Sn2NF4Br (Pmmm)

Sn2NF4Br was built from Sn2NF4Cl (Pmmm; itself made from TiOF2 by substitution) by replacing Cl by Br.

Method
Structure relaxed by PBEsol in the program VASP. Relaxed separately: the machine-learned potential PET-MAD-S 1.6.

Computing times, on virtual CPUs of a shared server
Method | k-points | One run
PBEsol (VASP) | 7×9×4 | 4.3 min on 1 CPU
PET-MAD-S 1.6 | n/a | under 1 s on 1 CPU
One run is the wall time to compute the 8-atom cell from scratch, at fixed geometry with those k-points, plus any analysis of its bands, orbitals and charges, which differs between methods.

A machine-learned potential finds that this structure, once disturbed, distorts and gains at least 208 meV per atom. The density of states is a broadened average over interpolated bands, and can be 20% or more from the value at the Fermi level itself. The formation energy's elemental references include the Br2 molecule.

Properties
Property | PBEsol | PET-MAD-S 1.6
Formation energy (eV/atom) | −1.146 | −1.227
Volume per atom (Å³) | 21.15 | 21.08
Bulk modulus (GPa) | n/a | 73
Density of states at E_F (states/eV per atom) | 0.62 | n/a

It has no band gap in PBEsol, and the states at the Fermi level are mainly N p.

Stability
At 0 K, PET-MAD-S 1.6 finds it unstable, with imaginary vibration at the zone centre (down to 305i cm⁻¹).

Structure
Orthorhombic, Pmmm (No. 47), with a = 4.022 Å, b = 4.971 Å, c = 8.465 Å
N 1d (1/2, 0, 1/2)
F 1g (0, 1/2, 1/2), 1b (1/2, 0, 0), 2q (0, 0, 0.245)
Br 1e (0, 1/2, 0)
Sn 1a (0, 0, 0), 1c (0, 0, 1/2)